Trigonal K3Ta2AsO9 from first principles

This crystal was modelled from K3Ta2BiO9 (P-3m1) by replacing Bi by As.

r2SCAN: meta-GGA DFT (our DFT code), gave the structure
G0W0@HSE06: many-body GW (VASP), at the r2SCAN geometry
PBEsol: plane-wave DFT (our DFT code), relaxed for itself

Computing times, on virtual CPUs of a shared AMD EPYC server
Method | k-points | One run
r2SCAN (our DFT code) | 5×5×4 | 36 s on 1 CPU
PBEsol (our DFT code) | 5×5×4 | 24 s on 1 CPU
r2SCAN+D3(BJ)-ATM (our DFT code) | 5×5×4 | 16 s on 1 CPU
MVS (VASP) | 5×5×4 | not given
HSE06 (VASP) | 3×3×2 | not given
DSH+SOC (our DFT code) | 3×3×2 | 4.2 min on 2 CPUs
G0W0@HSE06 (VASP) | 3×3×2 | not given
evGW0@PBEsol (VASP) | 3×3×2 | not given
One run is the wall time to compute the 15-atom cell from scratch, at fixed geometry with those k-points, plus any analysis of its bands, orbitals and charges, which differs between methods. One run of DSH+SOC (our DFT code) leaves out the run for its permittivity.

The G0W0@HSE06 gap is rough, as its basis and k-mesh aren't fully converged. A static permittivity above about 25 can be sensitive to the pseudopotential for Ta. Programs then differ by 10 to 40%, and two that agree can share an error.

The crystal is trigonal (P-3m1). Its primitive cell in extended XYZ format, in Å:
15
Lattice="-5.5038 0 0 2.7519 -4.7664 0 0 0 6.7438" pbc="T T T"
O -2.752 0 0
O 1.376 -2.383 0
O -1.376 -2.383 0
O 1.434 -4.005 4.437
O -4.186 -0.761 2.307
O 0 -1.522 4.437
O -2.752 -3.244 2.307
O -1.434 -4.005 4.437
O -1.318 -0.761 2.307
K 0 0 0
K 0 -3.178 2.243
K -2.752 -1.589 4.501
Ta 0 -3.178 5.557
Ta -2.752 -1.589 1.187
As 0 0 3.372

Property | Method and value
Band gap (eV) | r2SCAN gives 3.27, G0W0@HSE06 gives 4.67, PBEsol gives 2.80
Formation energy (eV/atom) | r2SCAN gives −2.428, PBEsol gives −2.287
Volume per atom (Å³) | r2SCAN gives 11.79, PBEsol gives 11.78
Mean static permittivity | r2SCAN gives 45.7, PBEsol gives 41.6
Bulk modulus (GPa) | PBEsol gives 194

In r2SCAN the gap is indirect; the valence edge is mainly O p; the conduction edge is mainly Ta d. The self-consistent evGW0@PBEsol in the program VASP gives a band gap of 4.60 eV.

At 0 K, r2SCAN finds no imaginary vibration at the zone centre.